Crystal record: Hf6InN (R-3)

The starting structure is a calculated one from the Alexandria database (agm003769200).

Method
r2SCAN: meta-GGA DFT (our DFT code), gave the structure
HSE06: hybrid DFT (our DFT code), at the r2SCAN geometry
PBEsol: plane-wave DFT (our DFT code), relaxed for itself
PET-OMat-S: machine-learned potential, relaxed for itself

Computing times, on virtual CPUs of a shared AMD EPYC server
Method | k-points | One run
r2SCAN (our DFT code) | 7×7×7 | 93 s on 1 CPU
r2SCAN (VASP) | 7×7×7 | not given
PBEsol (our DFT code) | 7×7×7 | 65 s on 1 CPU
r2SCAN-L (VASP) | 7×7×7 | not given
r2SCAN+SOC (our DFT code) | 7×7×7 | 2.2 min on 2 CPUs
HSE06 (our DFT code) | 7×7×7 | 70 s on 12 CPUs
HISS (our DFT code) | 7×7×7 | 60 s on 12 CPUs
PET-OMat-S | n/a | under 1 s on 1 CPU
One run is the wall time to compute the 8-atom cell from scratch, at fixed geometry with those k-points, plus any analysis of its bands, orbitals and charges, which differs between methods.

HSE06 tends to make a metal's bands too wide and its moments too large, so a GGA is often nearer to measurement. The density of states is a broadened average over interpolated bands, and can be 20% or more from the value at the Fermi level itself.

Structure
{"space_group": "R-3 (No. 148, hexagonal axes)", "abc_angstrom": [8.466, 8.466, 7.593], "angles": [90, 90, 120], "sites": [["N", "3b", 0, 0, 0.5], ["In", "3a", 0, 0, 0], ["Hf", "18f", 0.157, 0.4186, 0.0063]]}

Stability
At 0 K, PBEsol finds no imaginary vibration at the zone centre.

Properties
Property | r2SCAN | HSE06 | PBEsol | PET-OMat-S
Formation energy (eV/atom) | −0.551 | n/a | −0.541 | −0.505
Volume per atom (Å³) | 19.64 | n/a | 19.14 | 19.85
Bulk modulus (GPa) | n/a | n/a | 131 | 120
Density of states at E_F (states/eV per atom) | 0.73 | 0.56 | 0.83 | n/a
Shear modulus (GPa) | n/a | n/a | 57 | 52
Debye temperature from elasticity (K) | n/a | n/a | 260 | 251
Highest phonon at Γ (cm⁻¹) | n/a | n/a | 546 | 514

It has no band gap in r2SCAN, and the states at the Fermi level are mainly Hf d. It has none in HSE06 or HISS either.